Relaxed structures: WO3

Shear strain was applied to WO3 between [100] and [001]. The strain is the decrease of the right angle between them, in hundredths of a radian. Only the atoms relaxed in the strained cells.

WO3 (P4/nmm), relaxed in HSE06 (VASP):
{"group": "P4/nmm", "origin": 2, "cell": {"a": 5.299, "c": 3.957}, "sites": [["O", "2c", 0.25, 0.25, 0.4929], ["O", "4d", 0, 0, 0], ["W", "2c", 0.25, 0.25, 0.9325]]}

WO3 (P4/nmm), relaxed in vdW-DF3-opt2 (Quantum ESPRESSO):
{"group": "P4/nmm", "origin": 2, "cell": {"a": 5.33, "c": 3.95}, "sites": [["O", "2c", 0.25, 0.25, 0.4885], ["O", "4d", 0, 0, 0], ["W", "2c", 0.25, 0.25, 0.9341]]}

WO3 (P4/nmm), +2.25% shear strain between [100] and [001], relaxed in HSE06 (VASP):
{"group": "P2_1/m", "cell": {"a": 3.957, "b": 5.299, "c": 5.3, "beta": 91.29}, "sites": [["O", "2a", 0, 0, 0], ["O", "2c", 0, 0, 0.5], ["O", "2e", 0.4929, 0.25, 0.7474], ["W", "2e", 0.0674, 0.75, 0.251]]}

WO3 (P4/nmm), +2.25% shear strain between [100] and [001], relaxed in PBEsol (VASP):
{"group": "P2_1/m", "cell": {"a": 3.914, "b": 5.338, "c": 5.338, "beta": 91.29}, "sites": [["O", "2a", 0, 0, 0], ["O", "2c", 0, 0, 0.5], ["O", "2e", 0.4883, 0.25, 0.748], ["W", "2e", 0.0589, 0.75, 0.2508]]}

WO3 (P4/nmm), +2.25% shear strain between [100] and [001], relaxed in r2SCAN (VASP):
{"group": "P2_1/m", "cell": {"a": 3.949, "b": 5.327, "c": 5.328, "beta": 91.29}, "sites": [["O", "2a", 0, 0, 0], ["O", "2c", 0, 0, 0.5], ["O", "2e", 0.4899, 0.25, 0.7476], ["W", "2e", 0.065, 0.75, 0.251]]}

WO3 (P4/nmm), +2.25% shear strain between [100] and [001], relaxed in vdW-DF3-opt2 (Quantum ESPRESSO):
{"group": "P2_1/m", "cell": {"a": 3.95, "b": 5.33, "c": 5.331, "beta": 91.29}, "sites": [["O", "2a", 0, 0, 0], ["O", "2c", 0, 0, 0.5], ["O", "2e", 0.4886, 0.25, 0.7476], ["W", "2e", 0.0659, 0.75, 0.251]]}

WO3 (P4/nmm), +2.25% shear strain between [100] and [001], relaxed in LDA (SIESTA):
{"group": "P2_1/m", "cell": {"a": 3.875, "b": 5.284, "c": 5.284, "beta": 91.29}, "sites": [["O", "2a", 0, 0, 0], ["O", "2c", 0, 0, 0.5], ["O", "2e", 0.4805, 0.25, 0.7483], ["W", "2e", 0.0645, 0.75, 0.2509]]}

WO3 (P4/nmm), +4.5% shear strain between [100] and [001], relaxed in HSE06 (VASP):
{"group": "P2_1/m", "cell": {"a": 3.957, "b": 5.299, "c": 5.301, "beta": 92.58}, "sites": [["O", "2a", 0, 0, 0], ["O", "2c", 0, 0, 0.5], ["O", "2e", 0.4931, 0.25, 0.7446], ["W", "2e", 0.0673, 0.75, 0.252]]}

WO3 (P4/nmm), +4.5% shear strain between [100] and [001], relaxed in PBEsol (VASP):
{"group": "P2_1/m", "cell": {"a": 3.915, "b": 5.338, "c": 5.339, "beta": 92.58}, "sites": [["O", "2a", 0, 0, 0], ["O", "2c", 0, 0, 0.5], ["O", "2e", 0.4884, 0.25, 0.7458], ["W", "2e", 0.0589, 0.75, 0.2517]]}

WO3 (P4/nmm), +4.5% shear strain between [100] and [001], relaxed in r2SCAN (VASP):
{"group": "P2_1/m", "cell": {"a": 3.949, "b": 5.327, "c": 5.329, "beta": 92.58}, "sites": [["O", "2a", 0, 0, 0], ["O", "2c", 0, 0, 0.5], ["O", "2e", 0.4901, 0.25, 0.7451], ["W", "2e", 0.0649, 0.75, 0.2519]]}

WO3 (P4/nmm), +4.5% shear strain between [100] and [001], relaxed in vdW-DF3-opt2 (Quantum ESPRESSO):
{"group": "P2_1/m", "cell": {"a": 3.951, "b": 5.33, "c": 5.332, "beta": 92.58}, "sites": [["O", "2a", 0, 0, 0], ["O", "2c", 0, 0, 0.5], ["O", "2e", 0.4888, 0.25, 0.7452], ["W", "2e", 0.0659, 0.75, 0.2519]]}

WO3 (P4/nmm), +4.5% shear strain between [100] and [001], relaxed in LDA (SIESTA):
{"group": "P2_1/m", "cell": {"a": 3.876, "b": 5.284, "c": 5.285, "beta": 92.58}, "sites": [["O", "2a", 0, 0, 0], ["O", "2c", 0, 0, 0.5], ["O", "2e", 0.4808, 0.25, 0.7466], ["W", "2e", 0.0644, 0.75, 0.2518]]}

WO3 (P4/nmm), +6.75% shear strain between [100] and [001], relaxed in HSE06 (VASP):
{"group": "P2_1/m", "cell": {"a": 3.958, "b": 5.299, "c": 5.303, "beta": 93.87}, "sites": [["O", "2a", 0, 0, 0], ["O", "2c", 0, 0, 0.5], ["O", "2e", 0.4934, 0.25, 0.7418], ["W", "2e", 0.0671, 0.75, 0.2531]]}

WO3 (P4/nmm), +6.75% shear strain between [100] and [001], relaxed in PBEsol (VASP):
{"group": "P2_1/m", "cell": {"a": 3.916, "b": 5.338, "c": 5.341, "beta": 93.87}, "sites": [["O", "2a", 0, 0, 0], ["O", "2c", 0, 0, 0.5], ["O", "2e", 0.4886, 0.25, 0.7436], ["W", "2e", 0.0589, 0.75, 0.2526]]}

WO3 (P4/nmm), +6.75% shear strain between [100] and [001], relaxed in r2SCAN (VASP):
{"group": "P2_1/m", "cell": {"a": 3.951, "b": 5.327, "c": 5.331, "beta": 93.87}, "sites": [["O", "2a", 0, 0, 0], ["O", "2c", 0, 0, 0.5], ["O", "2e", 0.4904, 0.25, 0.7426], ["W", "2e", 0.0648, 0.75, 0.2529]]}

WO3 (P4/nmm), +6.75% shear strain between [100] and [001], relaxed in vdW-DF3-opt2 (Quantum ESPRESSO):
{"group": "P2_1/m", "cell": {"a": 3.952, "b": 5.33, "c": 5.333, "beta": 93.87}, "sites": [["O", "2a", 0, 0, 0], ["O", "2c", 0, 0, 0.5], ["O", "2e", 0.489, 0.25, 0.7427], ["W", "2e", 0.0658, 0.75, 0.2529]]}

WO3 (P4/nmm), +6.75% shear strain between [100] and [001], relaxed in LDA (SIESTA):
{"group": "P2_1/m", "cell": {"a": 3.877, "b": 5.284, "c": 5.287, "beta": 93.87}, "sites": [["O", "2a", 0, 0, 0], ["O", "2c", 0, 0, 0.5], ["O", "2e", 0.4812, 0.25, 0.7447], ["W", "2e", 0.0641, 0.75, 0.2526]]}
